Ni3TlTe3 (P63/m)

This crystal was modelled from Fe3TlTe3 (P63/m) by replacing Fe by Ni.

Method
PBEsol: plane-wave DFT (VASP), gave the structure
SevenNet-l3i5: machine-learned potential, relaxed for itself

Computing times, on virtual CPUs of a shared Intel Xeon server
Method | k-points | One run
PBEsol (VASP) | 4×4×8 | 1.7 min on 4 CPUs
TPSS (VASP) | 4×4×8 | 4.1 min on 8 CPUs
HSE06 (VASP) | 2×2×4 | 42 min on 8 CPUs
SevenNet-l3i5 | n/a | under 1 s on 1 CPU
One run is the wall time to compute the 14-atom cell from scratch, at fixed geometry with those k-points, plus any analysis of its bands, orbitals and charges, which differs between methods.

The properties listed below are for a state with no moment on Ni. The density of states is a broadened average over interpolated bands, and can be 20% or more from the value at the Fermi level itself.

Structure
The crystal is hexagonal (P63/m). Its primitive cell in fractional coordinates:
a, b, c = 9.091, 9.091, 4.124 Å; α, β, γ = 90°, 90°, 120°
Ni 0.1573 0.9822 0.75
Ni 0.175 0.1573 0.25
Ni 0.9822 0.825 0.25
Ni 0.0178 0.175 0.75
Ni 0.825 0.8427 0.75
Ni 0.8427 0.0178 0.25
Te 0.3459 0.3081 0.75
Te 0.0378 0.3459 0.25
Te 0.3081 0.9622 0.25
Te 0.6919 0.0378 0.75
Te 0.9622 0.6541 0.75
Te 0.6541 0.6919 0.25
Tl 0.3333 0.6667 0.75
Tl 0.6667 0.3333 0.25

Properties
Property | PBEsol | SevenNet-l3i5
Formation energy (eV/atom) | −0.182 | −0.246
Volume per atom (Å³) | 21.08 | 23.19
Bulk modulus (GPa) | n/a | 33
Density of states within 0.4 eV of E_F (states/eV per atom) | 0.85 | n/a

It has no band gap in PBEsol, and the states at the Fermi level are mainly Ni d and Te p.

Stability
At 0 K, SevenNet-l3i5 finds no imaginary vibration in a supercell of 56 atoms.